Relaxed structures: Ta5Mo

In Ta5Mo, a fraction x of the Mo atoms was replaced by W. Every composition used one cell of 12 atoms with 2 of these sites, and the atoms and the lattice relaxed.

Ta5Mo (P-1), relaxed in PBEsol:
{"group": "P-1", "cell": {"a": 3.223, "b": 5.408, "c": 6.535, "alpha": 107.49, "beta": 90.0, "gamma": 107.25}, "sites": [["Mo", "1b", 0, 0, 0.5], ["Ta", "1a", 0, 0, 0], ["Ta", "2i", 0.3347, 0.6696, 0.1731], ["Ta", "2i", 0.3393, 0.679, 0.6631]]}

Ta5Mo (P-1), relaxed in HSE06:
{"group": "P-1", "cell": {"a": 3.244, "b": 5.427, "c": 6.637, "alpha": 107.57, "beta": 90.06, "gamma": 107.29}, "sites": [["Mo", "1b", 0, 0, 0.5], ["Ta", "1a", 0, 0, 0], ["Ta", "2i", 0.3348, 0.6697, 0.1757], ["Ta", "2i", 0.3432, 0.6865, 0.6608]]}

Ta5Mo (P-1), relaxed in HISS:
{"group": "P-1", "cell": {"a": 3.237, "b": 5.423, "c": 6.667, "alpha": 107.59, "beta": 90.02, "gamma": 107.33}, "sites": [["Mo", "1b", 0, 0, 0.5], ["Ta", "1a", 0, 0, 0], ["Ta", "2i", 0.3346, 0.6691, 0.1777], ["Ta", "2i", 0.3448, 0.6902, 0.6588]]}

Ta10MoW (P-1), relaxed in r2SCAN:
{"group": "P-1", "cell": {"a": 5.448, "b": 6.506, "c": 7.164, "alpha": 102.97, "beta": 110.28, "gamma": 107.4}, "sites": [["Mo", "1h", 0.5, 0.5, 0.5], ["Ta", "2i", 0.002, 0.7518, 0.0023], ["Ta", "2i", 0.0158, 0.089, 0.3374], ["Ta", "2i", 0.0179, 0.5876, 0.3368], ["Ta", "2i", 0.4964, 0.3316, 0.8263], ["Ta", "2i", 0.4967, 0.8302, 0.8264], ["W", "1f", 0.5, 0, 0.5]]}

Ta10MoW (P-1), relaxed in HSE06:
{"group": "P-1", "cell": {"a": 5.44, "b": 6.509, "c": 7.184, "alpha": 103.08, "beta": 109.95, "gamma": 107.54}, "sites": [["Mo", "1h", 0.5, 0.5, 0.5], ["Ta", "2i", 0.0021, 0.752, 0.003], ["Ta", "2i", 0.0211, 0.0914, 0.3389], ["Ta", "2i", 0.0232, 0.5889, 0.3377], ["Ta", "2i", 0.4949, 0.3311, 0.8248], ["Ta", "2i", 0.4955, 0.829, 0.8248], ["W", "1f", 0.5, 0, 0.5]]}

Ta10MoW (P-1), relaxed in HISS:
{"group": "P-1", "cell": {"a": 5.435, "b": 6.494, "c": 7.202, "alpha": 103.06, "beta": 109.92, "gamma": 107.36}, "sites": [["Mo", "1h", 0.5, 0.5, 0.5], ["Ta", "2i", 0.0026, 0.7527, 0.0032], ["Ta", "2i", 0.0255, 0.0931, 0.3406], ["Ta", "2i", 0.0284, 0.5905, 0.3395], ["Ta", "2i", 0.4928, 0.3303, 0.8228], ["Ta", "2i", 0.4932, 0.8275, 0.8228], ["W", "1f", 0.5, 0, 0.5]]}

Ta5W (P-1), relaxed in PBEsol:
{"group": "P-1", "cell": {"a": 3.236, "b": 5.415, "c": 6.532, "alpha": 107.55, "beta": 90.05, "gamma": 107.31}, "sites": [["Ta", "1a", 0, 0, 0], ["Ta", "2i", 0.3353, 0.6704, 0.1724], ["Ta", "2i", 0.338, 0.6763, 0.6638], ["W", "1b", 0, 0, 0.5]]}

Ta5W (P-1), relaxed in r2SCAN:
{"group": "P-1", "cell": {"a": 3.259, "b": 5.447, "c": 6.587, "alpha": 72.33, "beta": 89.89, "gamma": 72.67}, "sites": [["Ta", "1a", 0, 0, 0], ["Ta", "2i", 0.3351, 0.3293, 0.1734], ["Ta", "2i", 0.3393, 0.3217, 0.6633], ["W", "1b", 0, 0, 0.5]]}

Ta5W (P-1), relaxed in HSE06:
{"group": "P-1", "cell": {"a": 3.263, "b": 5.433, "c": 6.616, "alpha": 107.6, "beta": 90.1, "gamma": 107.34}, "sites": [["Ta", "1a", 0, 0, 0], ["Ta", "2i", 0.3353, 0.6709, 0.1747], ["Ta", "2i", 0.3405, 0.6815, 0.6623], ["W", "1b", 0, 0, 0.5]]}

Ta5W (P-1), relaxed in HISS:
{"group": "P-1", "cell": {"a": 3.256, "b": 5.441, "c": 6.63, "alpha": 107.61, "beta": 90.03, "gamma": 107.36}, "sites": [["Ta", "1a", 0, 0, 0], ["Ta", "2i", 0.3353, 0.6709, 0.1765], ["Ta", "2i", 0.342, 0.6839, 0.6608], ["W", "1b", 0, 0, 0.5]]}
